Relaxed structures: Sc2CdSe4

In Sc2CdSe4, one Sc atom in 8 was replaced by Ca, Ti or Pb. All runs used one cell of 28 atoms, in which the atoms and the lattice relaxed.

Sc2CdSe4 (I41/amd), relaxed in PBEsol:
{"group": "I4_1/amd", "origin": 2, "cell": {"a": 7.904, "c": 11.154}, "sites": [["Cd", "4a", 0, 0.25, 0.875], ["Sc", "8d", 0, 0, 0.5], ["Se", "16h", 0, 0.0197, 0.2595]]}

Sc2CdSe4 (I41/amd), relaxed in r2SCAN:
{"group": "I4_1/amd", "origin": 2, "cell": {"a": 7.977, "c": 11.269}, "sites": [["Cd", "4a", 0, 0.25, 0.875], ["Sc", "8d", 0, 0, 0.5], ["Se", "16h", 0, 0.0197, 0.2597]]}

Sc2CdSe4 (I41/amd), relaxed in HISS:
{"group": "I4_1/amd", "origin": 2, "cell": {"a": 7.957, "c": 11.24}, "sites": [["Cd", "4a", 0, 0.25, 0.875], ["Sc", "8d", 0, 0, 0.5], ["Se", "16h", 0, 0.02, 0.2596]]}

Sc2CdSe4 (I41/amd), relaxed in HSE06:
{"group": "I4_1/amd", "origin": 2, "cell": {"a": 7.979, "c": 11.271}, "sites": [["Cd", "4a", 0, 0.25, 0.875], ["Sc", "8d", 0, 0, 0.5], ["Se", "16h", 0, 0.0203, 0.2598]]}

Ca substituting for Sc in Sc2CdSe4 (I41/amd), 1 in 8, relaxed in PBEsol:
{"group": "P2/m", "cell": {"a": 7.916, "b": 7.907, "c": 11.289, "beta": 90.59}, "sites": [["Ca", "1c", 0, 0, 0.5], ["Cd", "2m", 0.2472, 0, 0.8764], ["Cd", "2n", 0.2479, 0.5, 0.6247], ["Sc", "1b", 0, 0.5, 0], ["Sc", "1e", 0.5, 0.5, 0], ["Sc", "1g", 0.5, 0, 0.5], ["Sc", "4o", 0.255, 0.2503, 0.2473], ["Se", "2m", 0.0312, 0, 0.2461], ["Se", "2m", 0.4876, 0, 0.2603], ["Se", "2n", 0.0205, 0.5, 0.2395], ["Se", "2n", 0.4863, 0.5, 0.2357], ["Se", "4o", 0.2507, 0.2709, 0.0089], ["Se", "4o", 0.2659, 0.2422, 0.4828]]}

Ca substituting for Sc in Sc2CdSe4 (I41/amd), 1 in 8, relaxed in r2SCAN:
{"group": "P2/m", "cell": {"a": 7.992, "b": 7.987, "c": 11.4, "beta": 90.51}, "sites": [["Ca", "1c", 0, 0, 0.5], ["Cd", "2m", 0.2473, 0, 0.8769], ["Cd", "2n", 0.2495, 0.5, 0.6248], ["Sc", "1b", 0, 0.5, 0], ["Sc", "1e", 0.5, 0.5, 0], ["Sc", "1g", 0.5, 0, 0.5], ["Sc", "4o", 0.254, 0.25, 0.2477], ["Se", "2m", 0.03, 0, 0.2466], ["Se", "2m", 0.4868, 0, 0.2602], ["Se", "2n", 0.02, 0.5, 0.2394], ["Se", "2n", 0.485, 0.5, 0.2356], ["Se", "4o", 0.2508, 0.271, 0.0093], ["Se", "4o", 0.2654, 0.2417, 0.4833]]}

Ca substituting for Sc in Sc2CdSe4 (I41/amd), 1 in 8, relaxed in HSE06:
{"group": "P2/m", "cell": {"a": 8.038, "b": 8.0, "c": 11.331, "beta": 90.68}, "sites": [["Ca", "1c", 0, 0, 0.5], ["Cd", "2m", 0.2472, 0, 0.8763], ["Cd", "2n", 0.2494, 0.5, 0.6245], ["Sc", "1b", 0, 0.5, 0], ["Sc", "1e", 0.5, 0.5, 0], ["Sc", "1g", 0.5, 0, 0.5], ["Sc", "4o", 0.2542, 0.25, 0.2479], ["Se", "2m", 0.0325, 0, 0.2445], ["Se", "2m", 0.4852, 0, 0.2587], ["Se", "2n", 0.0218, 0.5, 0.2404], ["Se", "2n", 0.4831, 0.5, 0.2367], ["Se", "4o", 0.2509, 0.2731, 0.008], ["Se", "4o", 0.2656, 0.2398, 0.484]]}

Ti substituting for Sc in Sc2CdSe4 (I41/amd), 1 in 8, spin-polarized, relaxed in PBEsol:
{"group": "P2/m", "cell": {"a": 7.862, "b": 7.892, "c": 11.106, "beta": 90.28}, "sites": [["Cd", "2m", 0.2502, 0, 0.8744], ["Cd", "2n", 0.2495, 0.5, 0.6234], ["Sc", "1b", 0, 0.5, 0], ["Sc", "1c", 0, 0, 0.5], ["Sc", "1e", 0.5, 0.5, 0], ["Sc", "4o", 0.2522, 0.2492, 0.252], ["Se", "2m", 0.0216, 0, 0.2601], ["Se", "2m", 0.4863, 0, 0.2672], ["Se", "2n", 0.0215, 0.5, 0.2428], ["Se", "2n", 0.4809, 0.5, 0.2408], ["Se", "4o", 0.2503, 0.2684, 0.0105], ["Se", "4o", 0.2582, 0.2251, 0.4938], ["Ti", "1g", 0.5, 0, 0.5]]}

Ti substituting for Sc in Sc2CdSe4 (I41/amd), 1 in 8, spin-polarized, relaxed in r2SCAN:
{"group": "P2/m", "cell": {"a": 7.943, "b": 7.967, "c": 11.228, "beta": 90.24}, "sites": [["Cd", "2m", 0.2508, 0, 0.874], ["Cd", "2n", 0.2497, 0.5, 0.6231], ["Sc", "1b", 0, 0.5, 0], ["Sc", "1c", 0, 0, 0.5], ["Sc", "1e", 0.5, 0.5, 0], ["Sc", "4o", 0.2518, 0.2495, 0.2517], ["Se", "2m", 0.0213, 0, 0.26], ["Se", "2m", 0.4847, 0, 0.2657], ["Se", "2n", 0.021, 0.5, 0.2421], ["Se", "2n", 0.4809, 0.5, 0.2405], ["Se", "4o", 0.2502, 0.2687, 0.0104], ["Se", "4o", 0.2563, 0.2261, 0.4928], ["Ti", "1g", 0.5, 0, 0.5]]}

Ti substituting for Sc in Sc2CdSe4 (I41/amd), 1 in 8, spin-polarized, relaxed in HISS:
{"group": "P2/m", "cell": {"a": 7.94, "b": 7.957, "c": 11.183, "beta": 90.18}, "sites": [["Cd", "2m", 0.2513, 0, 0.874], ["Cd", "2n", 0.2491, 0.5, 0.6229], ["Sc", "1b", 0, 0.5, 0], ["Sc", "1c", 0, 0, 0.5], ["Sc", "1e", 0.5, 0.5, 0], ["Sc", "4o", 0.2518, 0.2493, 0.2521], ["Se", "2m", 0.0216, 0, 0.2589], ["Se", "2m", 0.4831, 0, 0.2641], ["Se", "2n", 0.0214, 0.5, 0.2421], ["Se", "2n", 0.4806, 0.5, 0.2411], ["Se", "4o", 0.2501, 0.2694, 0.0099], ["Se", "4o", 0.2541, 0.2265, 0.4933], ["Ti", "1g", 0.5, 0, 0.5]]}

Ti substituting for Sc in Sc2CdSe4 (I41/amd), 1 in 8, spin-polarized, relaxed in HSE06:
{"group": "P2/m", "cell": {"a": 7.958, "b": 7.978, "c": 11.213, "beta": 90.21}, "sites": [["Cd", "2m", 0.2515, 0, 0.874], ["Cd", "2n", 0.2491, 0.5, 0.6229], ["Sc", "1b", 0, 0.5, 0], ["Sc", "1c", 0, 0, 0.5], ["Sc", "1e", 0.5, 0.5, 0], ["Sc", "4o", 0.2519, 0.2492, 0.2522], ["Se", "2m", 0.0219, 0, 0.2592], ["Se", "2m", 0.4831, 0, 0.2646], ["Se", "2n", 0.0219, 0.5, 0.242], ["Se", "2n", 0.4802, 0.5, 0.2409], ["Se", "4o", 0.2501, 0.2697, 0.0102], ["Se", "4o", 0.2546, 0.2259, 0.4933], ["Ti", "1g", 0.5, 0, 0.5]]}

Pb substituting for Sc in Sc2CdSe4 (I41/amd), 1 in 8, relaxed in PBEsol:
{"group": "P2/m", "cell": {"a": 7.968, "b": 7.915, "c": 11.271, "beta": 90.69}, "sites": [["Cd", "2m", 0.2489, 0, 0.8752], ["Cd", "2n", 0.242, 0.5, 0.6289], ["Pb", "1c", 0, 0, 0.5], ["Sc", "1b", 0, 0.5, 0], ["Sc", "1e", 0.5, 0.5, 0], ["Sc", "1g", 0.5, 0, 0.5], ["Sc", "4o", 0.2582, 0.2512, 0.2445], ["Se", "2m", 0.0337, 0, 0.2429], ["Se", "2m", 0.4863, 0, 0.2601], ["Se", "2n", 0.0251, 0.5, 0.2393], ["Se", "2n", 0.4873, 0.5, 0.2368], ["Se", "4o", 0.2506, 0.2716, 0.0074], ["Se", "4o", 0.2678, 0.2421, 0.4847]]}

Pb substituting for Sc in Sc2CdSe4 (I41/amd), 1 in 8, relaxed in r2SCAN:
{"group": "P2/m", "cell": {"a": 8.041, "b": 7.993, "c": 11.386, "beta": 90.61}, "sites": [["Cd", "2m", 0.2497, 0, 0.876], ["Cd", "2n", 0.2443, 0.5, 0.6292], ["Pb", "1c", 0, 0, 0.5], ["Sc", "1b", 0, 0.5, 0], ["Sc", "1e", 0.5, 0.5, 0], ["Sc", "1g", 0.5, 0, 0.5], ["Sc", "4o", 0.2568, 0.2508, 0.2451], ["Se", "2m", 0.0316, 0, 0.2439], ["Se", "2m", 0.4854, 0, 0.26], ["Se", "2n", 0.0241, 0.5, 0.2392], ["Se", "2n", 0.4855, 0.5, 0.2365], ["Se", "4o", 0.2507, 0.2716, 0.0082], ["Se", "4o", 0.2666, 0.2413, 0.4853]]}

Pb substituting for Sc in Sc2CdSe4 (I41/amd), 1 in 8, relaxed in HSE06:
{"group": "P2/m", "cell": {"a": 8.045, "b": 7.994, "c": 11.379, "beta": 90.56}, "sites": [["Cd", "2m", 0.2496, 0, 0.8762], ["Cd", "2n", 0.2455, 0.5, 0.6289], ["Pb", "1c", 0, 0, 0.5], ["Sc", "1b", 0, 0.5, 0], ["Sc", "1e", 0.5, 0.5, 0], ["Sc", "1g", 0.5, 0, 0.5], ["Sc", "4o", 0.2563, 0.2507, 0.2454], ["Se", "2m", 0.0313, 0, 0.2447], ["Se", "2m", 0.4843, 0, 0.2596], ["Se", "2n", 0.0242, 0.5, 0.2394], ["Se", "2n", 0.4842, 0.5, 0.2367], ["Se", "4o", 0.2507, 0.2724, 0.0084], ["Se", "4o", 0.267, 0.2395, 0.4854]]}
